Tetragonal ScLi2InSe4 from first principles

ScLi2InSe4 was modelled from ScCu2InSe4 (I-4; itself made from CuInSe2 by substitution) by replacing Cu by Li.

Method
We optimised the atoms and lattice with plane-wave PBEsol, keeping the symmetry. We then ran the hybrid HSE06 on the result. For comparison we relaxed it with the machine-learned potential MACE-MPA-0 and r2SCAN.

Computing times, on virtual CPUs of a shared Intel Xeon (Granite Rapids) server
Method | k-points | One run
PBEsol | 5×5×5 | 65 s on 1 CPU
r2SCAN | 5×5×5 | 1.9 min on 2 CPUs
HSE06 | 3×3×3 | 4.1 min on 1 CPU
MACE-MPA-0 | n/a | under 1 s on 1 CPU
One run is the wall time to compute the 8-atom cell from scratch, at fixed geometry with those k-points, plus any analysis of its bands, orbitals and charges, which differs between methods.

The HSE06 k-mesh misses a band edge, which was reached by a step of 0.28 eV along the PBEsol bands.

Properties
Property | Method and value
Band gap (eV) | PBEsol gives 2.14, HSE06 gives 3.21, r2SCAN gives 2.56
Formation energy (eV/atom) | PBEsol gives −1.105, MACE-MPA-0 gives −1.151
Volume per atom (Å³) | PBEsol gives 25.80, MACE-MPA-0 gives 27.17, r2SCAN gives 26.42
Bulk modulus (GPa) | PBEsol gives 33, MACE-MPA-0 gives 27
Harmonic-mean electron mass (m_e) | PBEsol gives 0.741
Harmonic-mean hole mass (m_e) | PBEsol gives 1.08
Shear modulus (GPa) | PBEsol gives 10, MACE-MPA-0 gives 11

In PBEsol the gap is indirect; the valence edge is mainly Se p; the conduction edge is mainly Sc d and In s.

Stability
At 0 K, PBEsol finds no imaginary vibration at the zone centre.

Structure
The crystal is tetragonal (I-4). Its primitive cell in fractional coordinates:
a, b, c = 7.189, 7.189, 7.189 Å; α, β, γ = 131.11°, 131.11°, 71.64°
Sc 0.5 0.5 0
Li 0 0 0
Li 0.75 0.25 0.5
Se 0.3747 0.3693 0.498
Se 0.8713 0.8767 0.502
Se 0.6307 0.1287 0.0054
Se 0.1233 0.6253 0.9946
In 0.25 0.75 0.5

Li has 4 Se at 2.54 to 2.55 Å; Sc has 4 Se at 2.55 Å; In has 4 Se at 2.59 Å.